Computed properties of TaNbIn2Se4 (P-6m2)

This crystal was built from TaInSe2 (P-6m2) by making a 1 + 1 superlattice of Ta and Nb (0001) planes (on the ordered crystal's own axes).

PBEsol: plane-wave DFT (VASP), gave the structure
PET-OMAD-S: machine-learned potential, relaxed for itself

Computing times, on virtual CPUs of a shared server
Method | k-points | One run
PBEsol (VASP) | 12×12×2 | 5.5 min on 1 CPU
PET-OMAD-S | n/a | under 1 s on 1 CPU
One run is the wall time to compute the 8-atom cell from scratch, at fixed geometry with those k-points, plus any analysis of its bands, orbitals and charges, which differs between methods.

The density of states is a broadened average over interpolated bands, and can be 20% or more from the value at the Fermi level itself. The k-mesh alone can make changes of about 3% in the density of states, so its trend here is hardly resolved.

Property | Method and value
Formation energy (eV/atom) | PBEsol gives −0.696, PET-OMAD-S gives −0.699
Volume per atom (Å³) | PBEsol gives 22.95, PET-OMAD-S gives 22.85
Density of states within 0.4 eV of E_F (states/eV per atom) | PBEsol gives 0.41

It has no band gap in PBEsol.

At 0 K, PET-OMAD-S finds a vibration that is very soft or unstable.

The crystal is hexagonal (P-6m2). Its primitive cell in fractional coordinates:
a, b, c = 3.393, 3.393, 18.411 Å; α, β, γ = 90°, 90°, 120°
Se 0.3333 0.6667 0.3406
Se 0.3333 0.6667 0.8406
Se 0.3333 0.6667 0.1594
Se 0.3333 0.6667 0.6594
In 0.3333 0.6667 0.4989
In 0.3333 0.6667 0.0011
Nb 0.6667 0.3333 0.25
Ta 0.6667 0.3333 0.75